Co5Cu (P2/m)

The starting structure is that of Co (Fm-3m), with 1/6 of the Co replaced by Cu in one ordered arrangement.

How was it computed?
VASP relaxed the cell in PBEsol, with PBE PAW potentials (Co, Cu), a 500 eV cutoff, Gaussian smearing of 0.1 eV. A copy was also relaxed with the machine-learned potential PET-OMat-S.

Computing times, on virtual CPUs of a shared Intel Xeon server
Method | k-points | One run
PBEsol (VASP) | 9×15×6 | 4.3 min on 4 CPUs
TPSS (VASP) | 9×15×6 | 12 min on 8 CPUs
PET-OMat-S | n/a | under 1 s on 1 CPU
One run is the wall time to compute the 6-atom cell from scratch, at fixed geometry with those k-points, plus any analysis of its bands, orbitals and charges, which differs between methods.

The density of states is a broadened average over interpolated bands, and can be 20% or more from the value at the Fermi level itself. Bulk Co5Cu was computed with parallel spins. At its relaxed geometry under PBEsol, one antiparallel start ends about 175 meV per magnetic atom higher, and no other order was tried.

What does the calculation predict?
Formation energy (eV/atom): PBEsol gives 0.078, PET-OMat-S gives 0.075
Spin moment per atom (μB): PBEsol gives 1.33
Volume per atom (Å³): PBEsol gives 10.53, PET-OMat-S gives 11.01
Bulk modulus (GPa): PET-OMat-S gives 180
Density of states at E_F (states/eV per atom): PBEsol gives 1.06

It has no band gap in PBEsol, and the states at the Fermi level are mainly Co d.

What is known of its stability?
At 0 K, PET-OMat-S finds no imaginary vibration in a supercell of 48 atoms. In PBEsol it is unstable against its elements.

Where are the atoms?
The crystal is monoclinic (P2/m). Its primitive cell in JSON:
{"lattice_angstrom": [[-0.0267, 4.2777, 0.0], [0.0, 0.0, 2.4527], [6.0205, 0.0001, 0.0]], "species": ["Co", "Co", "Co", "Co", "Co", "Cu"], "fractional": [[0.8348, 0.0, 0.8361], [0.0, 0.5, 0.5], [0.1652, 0.0, 0.1639], [0.3303, 0.5, 0.8395], [0.6697, 0.5, 0.1605], [0.5, 0.0, 0.5]]}